Relaxed structures: Co2Ni2SiGe

The amount of Au in Co2Ni2SiGe was varied, by putting it in place of one Ni atom (site 1 of 4) in cells of 24 and 12 atoms. In each cell the atoms and the lattice relaxed.

Co2Ni2SiGe (Pm), spin-polarized, relaxed in PBE (VASP):
{"group": "Pm", "cell": {"a": 5.063, "b": 3.75, "c": 7.154, "beta": 90.33}, "sites": [["Co", "1a", 0.0488, 0, 0.2134], ["Co", "1a", 0.6657, 0, 0.9359], ["Co", "1b", 0.3314, 0.5, 0.0632], ["Co", "1b", 0.4518, 0.5, 0.7103], ["Ge", "1a", 0.7024, 0, 0.6121], ["Ge", "1b", 0.7983, 0.5, 0.1061], ["Ni", "1a", 0.1705, 0, 0.5655], ["Ni", "1a", 0.5357, 0, 0.289], ["Ni", "1b", 0.8315, 0.5, 0.4358], ["Ni", "1b", 0.9657, 0.5, 0.787], ["Si", "1a", 0.2161, 0, 0.8953], ["Si", "1b", 0.2821, 0.5, 0.3866]]}

Co2Ni2SiGe (Pm), spin-polarized, relaxed in r2SCAN (VASP) (doubtful):
{"group": "Pm", "cell": {"a": 4.991, "b": 3.737, "c": 7.09, "beta": 90.67}, "sites": [["Co", "1a", 0.0468, 0, 0.2154], ["Co", "1a", 0.6706, 0, 0.9345], ["Co", "1b", 0.3268, 0.5, 0.0613], ["Co", "1b", 0.453, 0.5, 0.7148], ["Ge", "1a", 0.7057, 0, 0.6105], ["Ge", "1b", 0.7967, 0.5, 0.1064], ["Ni", "1a", 0.1741, 0, 0.5636], ["Ni", "1a", 0.5351, 0, 0.2887], ["Ni", "1b", 0.8284, 0.5, 0.4367], ["Ni", "1b", 0.9663, 0.5, 0.7863], ["Si", "1a", 0.2146, 0, 0.896], ["Si", "1b", 0.2819, 0.5, 0.3858]]}

Au substituting for Ni (site 1 of 4) in Co2Ni2SiGe (Pm), 12.5% Au, spin-polarized, relaxed in PBE (VASP):
24
Lattice="-5.1238 3.7762 -0.0501 5.1238 3.7762 0.0501 -0.0714 -3.7762 -7.2545" pbc="T T T"
Co -1.813 0.027 -6.832
Co 3.311 -0.027 -6.782
Si -4.074 -0.007 -6.523
Si 1.049 0.007 -6.473
Ni -0.241 1.888 -5.814
Ni -0.206 -1.888 -5.679
Co -2.858 1.888 -5.174
Co 2.209 1.888 -5.16
Ge -1.591 -0.073 -4.548
Ge -1.591 3.849 -4.548
Ni 0.85 -0.03 -4.083
Ni 0.85 3.806 -4.083
Au -0.819 1.888 -3.158
Ni 4.185 1.888 -3.133
Si -3.8 1.888 -2.785
Si 1.619 1.888 -2.8
Ni -2.421 3.759 -2.124
Ni 2.703 3.793 -2.074
Co 0.243 -0.022 -1.481
Co 0.243 3.799 -1.481
Ge -1.083 5.664 -0.813
Ge -1.012 1.888 -0.627
Co 1.667 1.888 -0.433
Co 1.722 5.664 -0.446

Au substituting for Ni (site 1 of 4) in Co2Ni2SiGe (Pm), 25% Au, spin-polarized, relaxed in PBE (VASP):
12
Lattice="0 -3.775 0 -5.2078 0 -0.0729 -0.1035 0 -7.3807" pbc="T T T"
Co -1.905 0 -6.998
Si -4.153 0 -6.638
Ni -0.247 -1.887 -5.874
Co -2.981 -1.887 -5.293
Ge -1.654 0 -4.751
Ni -4.333 0 -4.218
Au -0.893 -1.887 -3.226
Si -3.699 -1.887 -2.843
Ni -2.504 0 -2.164
Co -4.953 0 -1.528
Ge -1.063 -1.887 -0.684
Co -3.481 -1.887 -0.505

Au substituting for Ni (site 1 of 4) in Co2Ni2SiGe (Pm), 25% Au, spin-polarized, relaxed in r2SCAN (VASP) (doubtful):
12
Lattice="0 -3.7573 0 -5.1725 0 -0.0878 -0.125 0 -7.3094" pbc="T T T"
Co -1.905 0 -6.933
Si -4.14 0 -6.577
Ni -0.257 -1.879 -5.824
Co -2.983 -1.879 -5.273
Ge -1.619 0 -4.718
Ni -4.309 0 -4.166
Au -0.91 -1.879 -3.197
Si -3.68 -1.879 -2.834
Ni -2.497 0 -2.15
Co -4.928 0 -1.541
Ge -1.074 -1.879 -0.669
Co -3.482 -1.879 -0.501
